Crystal record: Cu2CdSnSe3Te (Cm)

The starting structure is a calculated one from the Open Quantum Materials Database.

Method
We optimised the atoms and lattice with plane-wave r2SCAN in our DFT code, keeping the symmetry. For comparison we relaxed it with PBEsol (our DFT code) and the machine-learned potential MACE-MPA-0.

Computing times, on virtual CPUs of a shared AMD EPYC server
Method | k-points | One run
r2SCAN (our DFT code) | 5×5×4 | 1.7 min on 1 CPU
r2SCAN (VASP) | 5×5×4 | not given
PBEsol (our DFT code) | 5×5×4 | 2.2 min on 1 CPU
r2SCAN+rVV10 (our DFT code) | 5×5×4 | 57 s on 1 CPU
TASK (GPAW) | 5×5×4 | not given
HSE06 (our DFT code) | 3×3×2 | 79 s on 1 CPU
CAM-B3LYP (our DFT code) | 3×3×2 | 1.8 min on 1 CPU
MACE-MPA-0 | n/a | under 1 s on 1 CPU
One run is the wall time to compute the 8-atom cell from scratch, at fixed geometry with those k-points, plus any analysis of its bands, orbitals and charges, which differs between methods.

Structure
The crystal is monoclinic (Cm). Its primitive cell in extended XYZ format, in Å:
8
Lattice="4.2157 -4.2026 0.0002 4.2157 4.2026 0.0002 -4.1642 0 5.8514" pbc="T T T"
Cu 4.225 -2.21 0.009
Cu 4.225 2.21 0.009
Se 4.268 0 4.493
Se 2.115 2.161 1.227
Se 2.115 -2.161 1.227
Cd 2.204 0 2.8
Sn 6.266 0 2.839
Te 0.006 0 4.553

Cd has 3 Se at 2.67 and 1 Te at 2.81 Å; Cu has 3 Se at 2.42 to 2.44 and 1 Te at 2.57 Å; Sn has 3 Se at 2.59 to 2.60 and 1 Te at 2.77 Å.

Properties
Method | Formation energy (eV/atom) | Bulk modulus (GPa) | Shear modulus (GPa)
r2SCAN | −0.397 | n/a | n/a
PBEsol | −0.287 | 59 | 21
MACE-MPA-0 | −0.340 | 46 | 16

Stability
At 0 K, PBEsol finds no imaginary vibration at the zone centre.